Relaxed structures: InBN2

Hydrostatic pressure was applied to InBN2. The atoms and the lattice relaxed at each pressure.

InBN2 (P-4m2), at 1.5 GPa, relaxed in r2SCAN (VASP):
{"group": "P-4m2", "cell": {"a": 2.926, "c": 4.653}, "sites": [["B", "1c", 0.5, 0.5, 0.5], ["In", "1a", 0, 0, 0], ["N", "2g", 0, 0.5, 0.6732]]}

InBN2 (P-4m2), at 1.5 GPa, relaxed in PBEsol (ABINIT):
{"group": "P-4m2", "cell": {"a": 2.913, "c": 4.65}, "sites": [["B", "1c", 0.5, 0.5, 0.5], ["In", "1a", 0, 0, 0], ["N", "2g", 0, 0.5, 0.6717]]}

InBN2 (P-4m2), at 3 GPa, relaxed in r2SCAN (VASP):
{"group": "P-4m2", "cell": {"a": 2.919, "c": 4.646}, "sites": [["B", "1c", 0.5, 0.5, 0.5], ["In", "1a", 0, 0, 0], ["N", "2g", 0, 0.5, 0.673]]}

InBN2 (P-4m2), at 3 GPa, relaxed in PBEsol (ABINIT):
{"group": "P-4m2", "cell": {"a": 2.905, "c": 4.643}, "sites": [["B", "1c", 0.5, 0.5, 0.5], ["In", "1a", 0, 0, 0], ["N", "2g", 0, 0.5, 0.6716]]}

InBN2 (P-4m2), at 4.5 GPa, relaxed in r2SCAN (VASP):
{"group": "P-4m2", "cell": {"a": 2.911, "c": 4.64}, "sites": [["B", "1c", 0.5, 0.5, 0.5], ["In", "1a", 0, 0, 0], ["N", "2g", 0, 0.5, 0.6729]]}

InBN2 (P-4m2), at 4.5 GPa, relaxed in PBEsol (ABINIT):
{"group": "P-4m2", "cell": {"a": 2.898, "c": 4.636}, "sites": [["B", "1c", 0.5, 0.5, 0.5], ["In", "1a", 0, 0, 0], ["N", "2g", 0, 0.5, 0.6714]]}
